Relaxed structures: HfTi3Si2C6

One point defect at a time was put into HfTi3Si2C6: C vacancy (site 4 of 6); Si-on-Ti antisite (site 3 of 3). The perfect cell has 48 atoms. Its lattice was held, and the atoms relaxed.

A neutral C vacancy (site 4 of 6) in HfTi3Si2C6 (P3m1), 48-atom cell, spin-polarized, relaxed in r2SCAN:
{"group": "P3m1", "cell": {"a": 6.572, "c": 16.189}, "sites": [["C", "1a", 0, 0, 0.4694], ["C", "1b", "1/3", "2/3", 0.2767], ["C", "1b", "1/3", "2/3", 0.9643], ["C", "1c", "2/3", "1/3", 0.1094], ["C", "1c", "2/3", "1/3", 0.6407], ["C", "3d", 0.0006, 0.5003, 0.4692], ["C", "3d", 0.1657, 0.3315, 0.1103], ["C", "3d", 0.1678, 0.3355, 0.6431], ["C", "3d", 0.3327, 0.1664, 0.9606], ["C", "3d", 0.3332, 0.1666, 0.2779], ["C", "3d", 0.5011, 0.0021, 0.794], ["Hf", "1a", 0, 0, 0.3328], ["Hf", "3d", 0.0002, 0.5001, 0.3325], ["Si", "1a", 0, 0, 0.6658], ["Si", "1c", "2/3", "1/3", 0.9949], ["Si", "3d", 0.1663, 0.3326, 0.9961], ["Si", "3d", 0.5011, 0.0023, 0.6758], ["Ti", "1b", "1/3", "2/3", 0.1511], ["Ti", "1b", "1/3", "2/3", 0.8379], ["Ti", "1c", "2/3", "1/3", 0.5099], ["Ti", "3d", 0.1673, 0.3346, 0.511], ["Ti", "3d", 0.3265, 0.1633, 0.8339], ["Ti", "3d", 0.3336, 0.1668, 0.1524]]}

A neutral C vacancy (site 4 of 6) in HfTi3Si2C6 (P3m1), 48-atom cell, spin-polarized, relaxed in PBEsol:
{"group": "P3m1", "cell": {"a": 6.54, "c": 16.105}, "sites": [["C", "1a", 0, 0, 0.4702], ["C", "1b", "1/3", "2/3", 0.2762], ["C", "1b", "1/3", "2/3", 0.9645], ["C", "1c", "2/3", "1/3", 0.1092], ["C", "1c", "2/3", "1/3", 0.6403], ["C", "3d", 0.0008, 0.5004, 0.4698], ["C", "3d", 0.1655, 0.331, 0.1104], ["C", "3d", 0.1678, 0.3355, 0.6432], ["C", "3d", 0.3323, 0.1662, 0.9601], ["C", "3d", 0.3332, 0.1666, 0.2779], ["C", "3d", 0.5012, 0.0025, 0.7944], ["Hf", "1a", 0, 0, 0.3337], ["Hf", "3d", 0.0005, 0.5002, 0.3332], ["Si", "1a", 0, 0, 0.6662], ["Si", "1c", "2/3", "1/3", 0.9939], ["Si", "3d", 0.1661, 0.3322, 0.9955], ["Si", "3d", 0.5012, 0.0024, 0.6751], ["Ti", "1b", "1/3", "2/3", 0.151], ["Ti", "1b", "1/3", "2/3", 0.8382], ["Ti", "1c", "2/3", "1/3", 0.5097], ["Ti", "3d", 0.1673, 0.3345, 0.5111], ["Ti", "3d", 0.3262, 0.1631, 0.8334], ["Ti", "3d", 0.3337, 0.1669, 0.1526]]}

A neutral C vacancy (site 4 of 6) in HfTi3Si2C6 (P3m1), 48-atom cell, spin-polarized, relaxed in r2SCAN+D3(BJ)-ATM:
{"group": "P3m1", "cell": {"a": 6.555, "c": 16.144}, "sites": [["C", "1a", 0, 0, 0.4695], ["C", "1b", "1/3", "2/3", 0.2766], ["C", "1b", "1/3", "2/3", 0.9643], ["C", "1c", "2/3", "1/3", 0.1091], ["C", "1c", "2/3", "1/3", 0.6409], ["C", "3d", 0.0007, 0.5003, 0.4694], ["C", "3d", 0.1657, 0.3315, 0.1102], ["C", "3d", 0.1677, 0.3354, 0.6434], ["C", "3d", 0.3326, 0.1663, 0.9604], ["C", "3d", 0.3333, 0.1667, 0.2778], ["C", "3d", 0.5011, 0.0022, 0.7941], ["Hf", "1a", 0, 0, 0.3328], ["Hf", "3d", 0.0002, 0.5001, 0.3326], ["Si", "1a", 0, 0, 0.6667], ["Si", "1c", "2/3", "1/3", 0.9945], ["Si", "3d", 0.1663, 0.3325, 0.9958], ["Si", "3d", 0.5011, 0.0022, 0.6758], ["Ti", "1b", "1/3", "2/3", 0.151], ["Ti", "1b", "1/3", "2/3", 0.8379], ["Ti", "1c", "2/3", "1/3", 0.5102], ["Ti", "3d", 0.1672, 0.3344, 0.5113], ["Ti", "3d", 0.3255, 0.1627, 0.8336], ["Ti", "3d", 0.3336, 0.1668, 0.1523]]}

A neutral Si-on-Ti antisite (site 3 of 3) in HfTi3Si2C6 (P3m1), 48-atom cell, relaxed in r2SCAN:
{"group": "P3m1", "cell": {"a": 6.572, "c": 16.189}, "sites": [["C", "1a", 0, 0, 0.1119], ["C", "1a", 0, 0, 0.6326], ["C", "1b", "1/3", "2/3", 0.4669], ["C", "1b", "1/3", "2/3", 0.7909], ["C", "1c", "2/3", "1/3", 0.2818], ["C", "1c", "2/3", "1/3", 0.9624], ["C", "3d", 0.0008, 0.5004, 0.6386], ["C", "3d", 0.1658, 0.3315, 0.279], ["C", "3d", 0.1666, 0.3333, 0.9635], ["C", "3d", 0.3187, 0.1593, 0.4725], ["C", "3d", 0.3318, 0.1659, 0.7895], ["C", "3d", 0.5007, 0.0015, 0.1121], ["Hf", "1b", "1/3", "2/3", 0.3322], ["Hf", "3d", 0.3318, 0.1659, 0.3344], ["Si", "1a", 0, 0, 0.5119], ["Si", "1a", 0, 0, 0.9971], ["Si", "1b", "1/3", "2/3", 0.673], ["Si", "3d", 0.3327, 0.1663, 0.6714], ["Si", "3d", 0.5002, 0.0005, 0.9971], ["Ti", "1c", "2/3", "1/3", 0.1544], ["Ti", "1c", "2/3", "1/3", 0.8333], ["Ti", "3d", 0.0011, 0.5006, 0.5106], ["Ti", "3d", 0.1665, 0.333, 0.1526], ["Ti", "3d", 0.1665, 0.333, 0.8344]]}

A neutral Si-on-Ti antisite (site 3 of 3) in HfTi3Si2C6 (P3m1), 48-atom cell, relaxed in PBEsol:
{"group": "P3m1", "cell": {"a": 6.54, "c": 16.105}, "sites": [["C", "1a", 0, 0, 0.1122], ["C", "1a", 0, 0, 0.6328], ["C", "1b", "1/3", "2/3", 0.4671], ["C", "1b", "1/3", "2/3", 0.791], ["C", "1c", "2/3", "1/3", 0.2812], ["C", "1c", "2/3", "1/3", 0.9626], ["C", "3d", 0.0008, 0.5004, 0.6382], ["C", "3d", 0.1656, 0.3312, 0.2789], ["C", "3d", 0.1666, 0.3333, 0.9637], ["C", "3d", 0.3192, 0.1596, 0.473], ["C", "3d", 0.3319, 0.1659, 0.7897], ["C", "3d", 0.5007, 0.0014, 0.1123], ["Hf", "1b", "1/3", "2/3", 0.3326], ["Hf", "3d", 0.3323, 0.1661, 0.3349], ["Si", "1a", 0, 0, 0.5122], ["Si", "1a", 0, 0, 0.9967], ["Si", "1b", "1/3", "2/3", 0.6723], ["Si", "3d", 0.3328, 0.1664, 0.6708], ["Si", "3d", 0.5002, 0.0004, 0.9967], ["Ti", "1c", "2/3", "1/3", 0.1543], ["Ti", "1c", "2/3", "1/3", 0.8337], ["Ti", "3d", 0.0008, 0.5004, 0.5102], ["Ti", "3d", 0.1665, 0.333, 0.8346], ["Ti", "3d", 0.1665, 0.3331, 0.1526]]}

A neutral Si-on-Ti antisite (site 3 of 3) in HfTi3Si2C6 (P3m1), 48-atom cell, relaxed in r2SCAN+D3(BJ)-ATM:
{"group": "P3m1", "cell": {"a": 6.555, "c": 16.144}, "sites": [["C", "1a", 0, 0, 0.1118], ["C", "1a", 0, 0, 0.6327], ["C", "1b", "1/3", "2/3", 0.467], ["C", "1b", "1/3", "2/3", 0.7909], ["C", "1c", "2/3", "1/3", 0.2817], ["C", "1c", "2/3", "1/3", 0.9624], ["C", "3d", 0.0008, 0.5004, 0.6387], ["C", "3d", 0.1657, 0.3315, 0.2789], ["C", "3d", 0.1666, 0.3333, 0.9636], ["C", "3d", 0.3186, 0.1593, 0.4727], ["C", "3d", 0.3318, 0.1659, 0.7895], ["C", "3d", 0.5007, 0.0015, 0.112], ["Hf", "1b", "1/3", "2/3", 0.3322], ["Hf", "3d", 0.3318, 0.1659, 0.3345], ["Si", "1a", 0, 0, 0.512], ["Si", "1a", 0, 0, 0.997], ["Si", "1b", "1/3", "2/3", 0.6729], ["Si", "3d", 0.3326, 0.1663, 0.6714], ["Si", "3d", 0.5002, 0.0005, 0.9969], ["Ti", "1c", "2/3", "1/3", 0.1543], ["Ti", "1c", "2/3", "1/3", 0.8333], ["Ti", "3d", 0.0011, 0.5005, 0.5107], ["Ti", "3d", 0.1665, 0.333, 0.1525], ["Ti", "3d", 0.1665, 0.333, 0.8344]]}
